Relaxed structures: NaBaSrO6Cl

In NaBaSrO6Cl, one Na atom in 4 was replaced by Li, Mg or Ca. All runs used one cell of 40 atoms, in which the atoms and the lattice relaxed.

Li substituting for Na in NaBaSrO6Cl (F-43m), 1 in 4, relaxed in PBEsol (VASP):
{"group": "P-43m", "cell": {"a": 7.861}, "sites": [["Ba", "4e", 0.2505, 0.2505, 0.7495], ["Cl", "1a", 0, 0, 0], ["Cl", "3c", 0, 0.5, 0.5], ["Li", "1b", 0.5, 0.5, 0.5], ["Na", "3d", 0, 0, 0.5], ["O", "6f", 0, 0, 0.2146], ["O", "6g", 0.219, 0.5, 0.5], ["O", "12h", 0, 0.2864, 0.5], ["Sr", "4e", 0.2521, 0.2521, 0.2521]]}

Mg substituting for Na in NaBaSrO6Cl (F-43m), 1 in 4, spin-polarized, relaxed in PBEsol (VASP):
{"group": "P-43m", "cell": {"a": 7.878}, "sites": [["Ba", "4e", 0.2491, 0.2491, 0.7509], ["Cl", "1a", 0, 0, 0], ["Cl", "3c", 0, 0.5, 0.5], ["Mg", "1b", 0.5, 0.5, 0.5], ["Na", "3d", 0, 0, 0.5], ["O", "6f", 0, 0, 0.2149], ["O", "6g", 0.2306, 0.5, 0.5], ["O", "12h", 0, 0.2847, 0.5], ["Sr", "4e", 0.2501, 0.2501, 0.2501]]}

Ca substituting for Na in NaBaSrO6Cl (F-43m), 1 in 4, spin-polarized, relaxed in PBEsol (VASP):
{"group": "P-43m", "cell": {"a": 7.94}, "sites": [["Ba", "4e", 0.2473, 0.2473, 0.7527], ["Ca", "1b", 0.5, 0.5, 0.5], ["Cl", "1a", 0, 0, 0], ["Cl", "3c", 0, 0.5, 0.5], ["Na", "3d", 0, 0, 0.5], ["O", "6f", 0, 0, 0.2186], ["O", "6g", 0.2191, 0.5, 0.5], ["O", "12h", 0, 0.2856, 0.5], ["Sr", "4e", 0.2444, 0.2444, 0.2444]]}
